Hf4MoPd (P4/mmm)

The starting structure is a calculated one from the Alexandria database (agm005935387).

We optimised the atoms and lattice with plane-wave r2SCAN in our DFT code, keeping the symmetry. We then ran the hybrid HSE06 (our DFT code) on the result. For comparison we relaxed it with PBEsol (our DFT code) and the machine-learned potential MACE-MPA-0.

Computing times, on virtual CPUs of a shared AMD EPYC server
Method | k-points | One run
r2SCAN (our DFT code) | 10×10×4 | 74 s on 1 CPU
r2SCAN (VASP) | 10×10×4 | not given
PBEsol (our DFT code) | 10×10×4 | 43 s on 1 CPU
rMS-RPBEl (VASP) | 10×10×4 | not given
r2SCAN+SOC (our DFT code) | 10×10×4 | 84 s on 2 CPUs
HSE06 (our DFT code) | 10×10×4 | 47 s on 8 CPUs
MACE-MPA-0 | n/a | under 1 s on 1 CPU
PBEsol+DMFT (w2dynamics) | 10×10×4 | not given
One run is the wall time to compute the 6-atom cell from scratch, at fixed geometry with those k-points, plus any analysis of its bands, orbitals and charges, which differs between methods. DMFT's k-points and times are for primitive cells, which can have fewer atoms, and one run covers its bands and all the iterations of its loop.

HSE06 tends to make a metal's bands too wide and its moments too large, so a GGA is often nearer to measurement. The density of states is a broadened average over interpolated bands, and can be 20% or more from the value at the Fermi level itself.

The crystal is tetragonal (P4/mmm). Its primitive cell in POSCAR format:
Hf4MoPd
1.0
3.3442 0 0
0 3.3442 0
0 0 10.3257
Mo Pd Hf
1 1 4
Direct
0 0 0
0.5 0.5 0.5
0 0 0.3416
0 0 0.6584
0.5 0.5 0.1528
0.5 0.5 0.8472

At 0 K, PBEsol finds no imaginary vibration at the zone centre.

Property | Method and value
Formation energy (eV/atom) | r2SCAN gives −0.213, PBEsol gives −0.236, MACE-MPA-0 gives −0.240
Volume per atom (Å³) | r2SCAN gives 19.25, PBEsol gives 18.72, MACE-MPA-0 gives 19.67
Bulk modulus (GPa) | PBEsol gives 144, MACE-MPA-0 gives 133
Density of states at E_F (states/eV per atom) | r2SCAN gives 1.22, HSE06 gives 1.04, PBEsol gives 1.20
Shear modulus (GPa) | PBEsol gives 40, MACE-MPA-0 gives 41
Debye temperature from elasticity (K) | PBEsol gives 218, MACE-MPA-0 gives 222
Highest phonon at Γ (cm⁻¹) | PBEsol gives 169, MACE-MPA-0 gives 142

It has no band gap in r2SCAN, and the states at the Fermi level are mainly Hf d and Mo d. It has none in HSE06 either. Dynamical mean-field theory (PBEsol+DMFT in w2dynamics; U = 3.2 eV and J = 0.53 eV on Mo d; U = 5.1 eV and J = 0.7 eV on Pd d) describes the paramagnet at 600 K. Such results depend on U and J. The paramagnet is a Fermi liquid. It has a mass enhancement of 1.1 and no large unscreened d moment.